Relaxed structures from a DFT study of interstitial W in BaTiO3 (P4mm)

They can include metastable forms and reference structures, such as a clean host or a free molecule. Learned potentials proposed many of the starting structures, and made any amorphous part.

A periodic cell (12 Ba, 36 O and 12 Ti atoms), relaxed in HSE06:
60
Lattice="-3.972 -7.944 -4.1134 3.972 -7.944 4.1134 -7.944 3.972 4.1134" pbc="T T T"
Ti -6.019 -5.893 -2.165
O -1.957 -11.879 -1.988
O -3.922 -9.927 -1.991
O -5.926 -7.976 -1.991
O -1.956 -7.901 -1.989
O -7.896 -5.959 -1.991
O -3.923 -5.952 -1.991
O -1.955 -3.928 -1.989
Ba -3.992 -7.935 -0.026
Ba -7.968 -3.973 -0.034
Ba -3.997 -3.953 -0.028
O -1.97 -13.893 0.15
O -5.95 -9.93 0.143
O -1.97 -9.921 0.141
O -9.918 -5.953 0.149
O -5.948 -5.958 0.135
O -1.972 -5.951 0.136
O -5.947 -1.983 0.142
O -1.971 -1.976 0.141
Ti -6.026 -9.934 1.947
Ti -2.051 -9.873 1.948
Ti -6.02 -5.954 1.942
Ti -2.051 -5.903 1.943
Ti -6.018 -1.978 1.946
Ti -2.041 -1.924 1.948
Ti -9.994 -6.014 1.953
Ti -9.999 -2.041 1.951
O -5.928 -11.902 2.125
O -1.96 -11.942 2.126
O -7.895 -9.912 2.117
O -3.913 -9.932 2.12
O 0.056 -9.924 2.116
O -1.954 -7.971 2.12
O -5.932 -7.94 2.12
O 2.02 -7.902 2.12
O -3.924 -5.964 2.113
O 0.052 -5.952 2.114
O -7.896 -5.947 2.117
O -5.936 -3.974 2.116
O -1.962 -4.008 2.121
O -7.889 -1.976 2.115
O -3.92 -1.991 2.112
O -5.928 0.002 2.115
Ba -7.959 -7.938 4.081
Ba -3.999 -7.944 4.075
Ba -0.012 -7.928 4.078
Ba -7.957 -3.973 4.082
Ba -3.997 -3.968 4.075
Ba -0.025 -3.96 4.082
Ba -7.961 0.002 4.078
Ba -3.992 0.004 4.076
O -5.949 -1.981 4.249
O -5.947 -9.923 4.256
O -1.975 -5.96 4.259
O -5.945 -5.949 4.254
Ti -6.022 -6.008 6.064
Ti -2.046 -5.957 6.06
Ti -6.018 -2.035 6.052
O -3.91 -5.949 6.232
Ba -3.986 -3.973 8.191

A periodic cell (12 Ba, 36 O and 12 Ti atoms), relaxed in DD-RSH-CAM:
60
Lattice="-3.972 -7.944 -4.1134 3.972 -7.944 4.1134 -7.944 3.972 4.1134" pbc="T T T"
Ti -6.011 -5.887 -2.158
O -1.961 -11.875 -1.993
O -3.92 -9.926 -1.991
O -5.925 -7.977 -1.991
O -1.958 -7.896 -1.991
O -7.889 -5.952 -1.992
O -3.914 -5.95 -1.991
O -1.954 -3.921 -1.991
Ba -3.992 -7.927 -0.03
Ba -7.962 -3.96 -0.034
Ba -3.992 -3.95 -0.034
O -1.974 -9.919 0.147
O -1.973 -5.951 0.146
O -5.94 -1.98 0.15
O -1.973 -13.89 0.163
O -5.948 -9.93 0.155
O -9.919 -5.95 0.157
O -5.946 -5.954 0.15
O -1.97 -1.97 0.151
Ti -6.027 -9.919 1.95
Ti -2.05 -9.867 1.945
Ti -6.018 -5.942 1.946
Ti -2.048 -5.899 1.941
Ti -6.018 -1.963 1.943
Ti -2.041 -1.92 1.946
Ti -9.991 -6.013 1.951
Ti -9.992 -2.038 1.954
O -5.927 -11.905 2.123
O -1.961 -11.94 2.123
O -7.893 -9.915 2.113
O -3.909 -9.928 2.115
O 0.059 -9.919 2.114
O -1.957 -7.97 2.118
O -5.928 -7.942 2.121
O 2.017 -7.895 2.116
O -3.919 -5.962 2.111
O 0.057 -5.953 2.11
O -7.891 -5.941 2.115
O -5.934 -3.978 2.115
O -1.964 -4.009 2.12
O -7.881 -1.978 2.119
O -3.917 -1.991 2.114
O -5.925 -0.002 2.121
Ba -7.959 -7.935 4.076
Ba -3.992 -7.938 4.079
Ba -0.014 -7.924 4.077
Ba -7.962 -3.972 4.076
Ba -3.994 -3.973 4.069
Ba -0.025 -3.961 4.075
Ba -7.97 0.001 4.074
Ba -3.982 0.011 4.077
O -5.946 -9.921 4.269
O -1.969 -5.956 4.268
O -5.945 -5.947 4.268
O -5.945 -1.981 4.261
Ti -6.021 -6.007 6.067
Ti -2.044 -5.945 6.056
Ti -6.019 -2.032 6.057
O -3.905 -5.945 6.236
Ba -3.988 -3.965 8.191

A periodic cell (12 Ba, 36 O, 12 Ti and 1 W atoms, charge +3, net moment 3 μB), relaxed in HSE06:
61
Lattice="-3.972 -7.944 -4.1134 3.972 -7.944 4.1134 -7.944 3.972 4.1134" pbc="T T T"
Ti -5.935 -5.952 -2.253
O -5.894 -7.893 -2.057
O -3.926 -9.865 -2.044
O -3.919 -5.931 -2.041
O -1.953 -3.973 -1.989
Ba -7.951 -3.954 -0.633
Ba -3.883 -7.895 -0.073
Ba -7.891 -7.825 -0.053
Ba -3.964 -3.927 -0.074
Ba -0.019 -3.953 -0.019
O -1.9 -13.854 0.061
O -5.941 -9.841 0.055
O -1.922 -9.846 0.108
O -9.9 -5.891 0.057
O -5.9 -5.912 0.115
O -1.964 -5.918 0.218
O -1.95 -1.98 0.151
O -5.989 -2.013 0.253
Ba 0.051 -7.858 0.631
Ti -5.979 -9.873 1.835
Ti -1.974 -9.882 1.88
Ti -10.002 -5.998 1.865
Ti -5.815 -6.022 1.897
Ti -1.949 -1.909 1.93
Ti -10.025 -1.836 1.872
O -3.89 -13.894 1.984
O -1.929 -11.881 2.03
O -7.89 -9.854 2.017
O -3.954 -9.869 2.011
Ti -1.986 -5.821 1.999
O -5.945 -7.879 2.06
O -9.873 -7.798 2.05
O -3.968 -5.919 2.121
O -7.909 -5.805 2.076
O -9.792 -3.912 2.106
Ti -7.912 -3.927 2.081
O -1.971 -3.927 2.139
W -5.869 -1.886 2.099
O -3.926 -1.911 2.094
O -5.917 0.059 2.077
O 0.025 -9.921 2.159
O -1.971 -7.953 2.182
O 2.067 -8 2.162
O 0.033 -5.866 2.168
O -5.984 -3.973 2.164
O -7.957 -2.004 2.153
Ba -7.896 -11.879 4.03
Ba -3.961 -7.943 4.032
Ba 0.015 -3.917 4.017
O -5.934 -1.928 4.006
Ba 0.029 -7.903 4.116
Ba -7.925 -7.828 4.051
Ba -3.974 -3.949 4.104
O -5.942 -9.871 4.206
O -2.007 -5.937 4.213
O -5.937 -5.946 4.285
Ti -2.054 -5.934 5.998
Ti -5.91 -5.926 6.077
O -2.008 -3.92 6.091
O -3.926 -5.968 6.211
Ti -5.877 -1.91 6.212
